Relaxed structures: HfSnS4

One point defect at a time was put into HfSnS4: Hf vacancy; S interstitial; Hf interstitial. The perfect cell has 36 atoms. Its lattice was held, and the atoms relaxed.

HfSnS4 (C2/m), relaxed in r2SCAN+D3(BJ)-ATM:
{"group": "C2/m", "cell": {"a": 12.201, "b": 3.637, "c": 6.387, "beta": 99.17}, "sites": [["Hf", "2a", 0, 0, 0], ["S", "4i", 0.1201, 0.5, 0.876], ["S", "4i", 0.1204, 0, 0.3728], ["Sn", "2d", 0, 0.5, 0.5]]}

A neutral Hf vacancy in HfSnS4 (C2/m), 36-atom cell, relaxed in r2SCAN+D3(BJ):
{"group": "P-1", "cell": {"a": 9.735, "b": 9.735, "c": 10.93, "alpha": 108.54, "beta": 104.01, "gamma": 111.79}, "sites": [["Hf", "1e", 0.5, 0.5, 0], ["Hf", "2i", 0.1679, 0.1728, 0.0053], ["Hf", "2i", 0.3519, 0.8301, 0.484], ["S", "2i", 0.0184, 0.7151, 0.08], ["S", "2i", 0.0509, 0.1235, 0.1797], ["S", "2i", 0.1152, 0.5671, 0.4074], ["S", "2i", 0.1582, 0.9596, 0.441], ["S", "2i", 0.1941, 0.731, 0.6182], ["S", "2i", 0.2016, 0.3478, 0.5567], ["S", "2i", 0.2826, 0.2023, 0.8231], ["S", "2i", 0.3038, 0.606, 0.9164], ["S", "2i", 0.3652, 0.0658, 0.0806], ["S", "2i", 0.3888, 0.4619, 0.1815], ["S", "2i", 0.4453, 0.8927, 0.3082], ["S", "2i", 0.4708, 0.2938, 0.4438], ["Sn", "2i", 0.098, 0.3071, 0.7305], ["Sn", "2i", 0.2437, 0.0112, 0.252], ["Sn", "2i", 0.4061, 0.6374, 0.7256]]}

A neutral Hf vacancy in HfSnS4 (C2/m), 36-atom cell, relaxed in rVV10:
{"group": "P-1", "cell": {"a": 9.834, "b": 9.834, "c": 10.998, "alpha": 109.98, "beta": 103.05, "gamma": 111.43}, "sites": [["Hf", "1e", 0.5, 0.5, 0], ["Hf", "2i", 0.1676, 0.175, 0.0081], ["Hf", "2i", 0.3544, 0.8268, 0.482], ["S", "2i", 0.0159, 0.7102, 0.0715], ["S", "2i", 0.0491, 0.1253, 0.1818], ["S", "2i", 0.1195, 0.5635, 0.4085], ["S", "2i", 0.1597, 0.9589, 0.4425], ["S", "2i", 0.1941, 0.7356, 0.62], ["S", "2i", 0.1999, 0.3455, 0.554], ["S", "2i", 0.2829, 0.1991, 0.8217], ["S", "2i", 0.3061, 0.6102, 0.9246], ["S", "2i", 0.3612, 0.0598, 0.0722], ["S", "2i", 0.3895, 0.4647, 0.1842], ["S", "2i", 0.4477, 0.8917, 0.3067], ["S", "2i", 0.47, 0.2961, 0.4462], ["Sn", "2i", 0.1004, 0.3061, 0.7331], ["Sn", "2i", 0.2429, 0.0092, 0.2493], ["Sn", "2i", 0.4045, 0.6414, 0.7283]]}

A neutral Hf vacancy in HfSnS4 (C2/m), 36-atom cell, relaxed in r2SCAN+D3(BJ)-ATM:
{"group": "P-1", "cell": {"a": 9.766, "b": 9.766, "c": 10.964, "alpha": 104.16, "beta": 108.15, "gamma": 112.07}, "sites": [["Hf", "1e", 0.5, 0.5, 0], ["Hf", "2i", 0.1333, 0.6538, 0.4849], ["Hf", "2i", 0.1627, 0.1674, 0.9948], ["S", "2i", 0.0276, 0.8492, 0.5563], ["S", "2i", 0.0636, 0.365, 0.0817], ["S", "2i", 0.1279, 0.0562, 0.179], ["S", "2i", 0.1354, 0.5838, 0.6911], ["S", "2i", 0.208, 0.2806, 0.8195], ["S", "2i", 0.2827, 0.4814, 0.4409], ["S", "2i", 0.2832, 0.985, 0.918], ["S", "2i", 0.2937, 0.8405, 0.4089], ["S", "2i", 0.3549, 0.2089, 0.5571], ["S", "2i", 0.3888, 0.6893, 0.0852], ["S", "2i", 0.4239, 0.8882, 0.6189], ["S", "2i", 0.4591, 0.3787, 0.1759], ["Sn", "2i", 0.0088, 0.241, 0.2525], ["Sn", "2i", 0.3187, 0.0884, 0.7252], ["Sn", "2i", 0.3687, 0.576, 0.27]]}

A neutral S interstitial in HfSnS4 (C2/m), 36-atom cell, relaxed in r2SCAN+D3(BJ):
37
Lattice="5.5941 5.4841 5.7802 5.3211 -5.4797 -6.0365 -5.6029 7.2708 -5.9341" pbc="T T T"
S 2.699 -1.09 -7.784
S -0.169 1.973 -7.451
S 3.554 1.975 -7.539
S 1.691 5.15 -7.528
S -1.96 5.111 -7.412
Hf 1.722 0.746 -6.245
Sn 3.531 4.054 -6.091
Hf 1.724 7.204 -6.075
Sn -0.079 4.053 -6.006
Hf -1.921 7.197 -5.97
Sn 3.686 -2.352 -5.788
S 1.758 2.907 -4.694
S 5.399 2.988 -4.704
S 3.548 -0.105 -4.595
S 3.567 6.198 -4.627
S -1.879 2.985 -4.533
S -3.699 6.185 -4.466
S -0.048 6.197 -4.542
S 5.438 -3.421 -4.406
S 6.27 4.394 -1.957
S 9.142 1.01 -1.554
S 1.829 7.355 -1.579
S 5.446 1.009 -1.467
S 3.508 4.146 -1.45
S 0.021 10.593 -1.547
S 1.837 1.018 -1.352
S 0.161 4.144 -1.372
Hf 3.685 6.336 -0.164
Sn 1.862 9.5 -0.157
Hf 0.043 6.334 -0.078
Hf 0.049 12.68 -0.104
Sn 5.379 3.13 0.084
Sn 1.872 3.173 0.184
S 7.359 2.157 1.287
S 5.572 5.378 1.269
S 1.901 5.419 1.436
S 3.695 2.06 1.547

A neutral S interstitial in HfSnS4 (C2/m), 36-atom cell, relaxed in rVV10:
37
Lattice="5.6738 5.6112 5.7475 5.4022 -5.6067 -6.0076 -5.6813 7.3818 -5.8472" pbc="T T T"
S 2.741 -1.099 -7.732
S 3.597 1.98 -7.48
S 1.719 5.227 -7.476
S -0.154 1.978 -7.392
S -1.98 5.187 -7.374
Hf 1.752 0.746 -6.147
Sn 3.591 4.104 -5.997
Hf 1.752 7.3 -6.025
Sn -0.08 4.103 -5.911
Hf -1.947 7.304 -5.944
Sn 3.734 -2.419 -5.686
S 1.788 2.916 -4.575
S 5.49 2.979 -4.615
S 3.617 -0.116 -4.502
S -0.055 6.307 -4.461
S 3.632 6.309 -4.547
S 5.532 -3.551 -4.351
S -1.911 2.976 -4.441
S -3.75 6.304 -4.404
S 6.365 4.511 -1.936
S 9.264 1.04 -1.576
S 1.857 7.488 -1.574
S 5.54 1.039 -1.488
S 3.564 4.245 -1.464
S 0.017 10.796 -1.54
S 1.864 1.038 -1.396
S 0.159 4.244 -1.384
Hf 3.737 6.443 -0.166
Hf 0.046 6.441 -0.08
Sn 1.89 9.677 -0.115
Hf 0.049 12.913 -0.11
Sn 1.9 3.245 0.204
Sn 5.471 3.191 0.154
S 5.641 5.494 1.331
S 7.469 2.143 1.352
S 1.929 5.536 1.468
S 3.738 2.057 1.572

A neutral S interstitial in HfSnS4 (C2/m), 36-atom cell, relaxed in r2SCAN+D3(BJ)-ATM:
37
Lattice="5.5922 5.4913 5.826 5.317 -5.4869 -6.0822 -5.601 7.2825 -5.9831" pbc="T T T"
S 2.698 -1.095 -7.844
S 3.555 1.979 -7.593
S 1.688 5.16 -7.58
S -0.174 1.977 -7.505
S -1.961 5.122 -7.458
Hf 1.72 0.745 -6.307
Sn -0.081 4.059 -6.058
Sn 3.528 4.06 -6.143
Hf 1.722 7.214 -6.124
Hf -1.922 7.209 -6.009
Hf -5.543 7.208 -5.924
Sn 3.683 -2.355 -5.841
S 1.756 2.909 -4.749
S 5.393 2.995 -4.748
S 3.561 6.207 -4.673
S 3.539 -0.104 -4.649
S -1.878 2.992 -4.577
S -0.047 6.205 -4.588
S -3.698 6.194 -4.505
S 5.43 -3.422 -4.447
S 6.265 4.395 -1.97
S 9.14 1.008 -1.553
S 1.828 7.367 -1.579
S 5.441 1.007 -1.467
S 0.022 10.612 -1.547
S 0.164 4.152 -1.369
S 3.503 4.153 -1.448
S 1.836 1.02 -1.344
Hf 3.683 6.347 -0.163
Sn 1.861 9.514 -0.156
Hf 0.043 6.346 -0.077
Sn 5.376 3.135 0.077
Sn 1.872 3.178 0.192
S 7.355 2.162 1.283
S 5.573 5.386 1.261
S 1.9 5.429 1.439
S 3.697 2.066 1.551

A neutral Hf interstitial in HfSnS4 (C2/m), 36-atom cell, relaxed in r2SCAN+D3(BJ):
37
Lattice="5.5941 5.4841 5.7802 5.3211 -5.4797 -6.0365 -5.6029 7.2708 -5.9341" pbc="T T T"
S 3.461 1.863 -7.589
S 1.646 5.114 -7.468
S -0.217 1.973 -7.418
S -1.997 5.055 -7.447
Sn 3.494 -2.244 -6.28
Sn 3.493 3.918 -6.199
Hf 5.275 0.853 -6.101
Hf 1.72 0.851 -6.018
Sn -0.113 4.132 -5.849
S 5.306 2.994 -4.67
S 5.289 -3.444 -4.569
S 3.531 -0.13 -4.643
S 1.755 2.992 -4.586
S -0.117 6.282 -4.575
S 3.53 6.296 -4.605
S -3.742 6.28 -4.49
S -1.926 3.016 -4.446
Hf 3.562 8.356 -3.212
S 7.197 4.388 -1.784
S 9.06 0.902 -1.711
S 5.434 0.978 -1.582
S 0 4.385 -1.615
S 3.6 4.414 -1.646
S 1.823 7.455 -1.554
S 1.774 0.976 -1.496
S -0.043 10.595 -1.517
Sn 5.397 3.262 -0.264
Hf 7.253 -0.004 -0.227
Sn 1.871 3.261 -0.181
Hf 0.021 -0.007 -0.058
Hf 3.64 0.08 -0.024
Hf 3.637 6.343 -0.018
Sn 1.791 9.615 0.017
S 7.376 2.038 1.293
S 3.671 2.074 1.346
S 5.524 5.41 1.27
S 1.814 5.408 1.357

A neutral Hf interstitial in HfSnS4 (C2/m), 36-atom cell, relaxed in rVV10:
37
Lattice="5.6738 5.6112 5.7475 5.4022 -5.6067 -6.0076 -5.6813 7.3818 -5.8472" pbc="T T T"
S 3.516 1.846 -7.529
S -2.022 5.119 -7.369
S 1.658 5.194 -7.421
S -0.219 1.975 -7.317
Sn 3.547 -2.305 -6.303
Sn 3.548 3.956 -6.17
Hf 5.356 0.836 -6.002
Hf 1.752 0.835 -5.917
Sn -0.111 4.191 -5.74
S 3.587 -0.163 -4.552
S 5.372 3.017 -4.571
S 5.389 -3.563 -4.535
S 1.801 3.015 -4.487
S -0.11 6.396 -4.479
S 3.585 6.401 -4.535
S -3.798 6.394 -4.393
S -1.949 3.031 -4.312
Hf 3.617 8.481 -3.149
S 9.193 0.881 -1.759
S 7.29 4.544 -1.82
S 3.653 4.571 -1.665
S 5.501 0.962 -1.627
S 0.013 4.541 -1.649
S 1.811 0.961 -1.54
S 1.855 7.585 -1.485
S -0.027 10.802 -1.5
Hf 7.354 0.002 -0.26
Sn 5.473 3.328 -0.303
Sn 1.9 3.326 -0.219
Hf 0.026 -0.001 -0.088
Hf 3.694 0.094 -0.017
Hf 3.693 6.452 0.072
Sn 1.82 9.8 0.095
S 7.465 2.047 1.297
S 5.614 5.501 1.334
S 3.725 2.09 1.375
S 1.835 5.5 1.422

A neutral Hf interstitial in HfSnS4 (C2/m), 36-atom cell, relaxed in r2SCAN+D3(BJ)-ATM:
37
Lattice="5.5922 5.4913 5.826 5.317 -5.4869 -6.0822 -5.601 7.2825 -5.9831" pbc="T T T"
S 3.458 1.872 -7.647
S -0.22 1.98 -7.48
S -1.997 5.061 -7.504
S 1.647 5.127 -7.511
Sn 3.491 -2.247 -6.318
Hf 5.272 0.855 -6.162
Sn 3.49 3.922 -6.249
Hf 1.717 0.853 -6.078
Sn -0.116 4.138 -5.906
S 3.528 -0.117 -4.696
S 5.304 2.999 -4.724
S 5.285 -3.451 -4.598
S 1.751 2.997 -4.641
S -0.121 6.282 -4.619
S 3.527 6.308 -4.633
S -1.926 3.02 -4.502
S -3.737 6.281 -4.534
Hf 3.559 8.369 -3.242
S 7.194 4.391 -1.788
S 9.056 0.898 -1.7
S 3.598 4.416 -1.651
S 5.435 0.975 -1.575
S -0.001 4.388 -1.619
S 1.822 7.47 -1.57
S 1.769 0.973 -1.489
S -0.046 10.616 -1.514
Sn 5.395 3.268 -0.261
Hf 7.25 -0.002 -0.211
Sn 1.869 3.266 -0.179
Hf 0.021 -0.005 -0.041
Hf 3.638 0.082 -0.018
Hf 3.635 6.353 -0.034
Sn 1.791 9.628 0.006
S 7.372 2.039 1.311
S 1.814 5.426 1.35
S 5.52 5.428 1.263
S 3.669 2.074 1.351
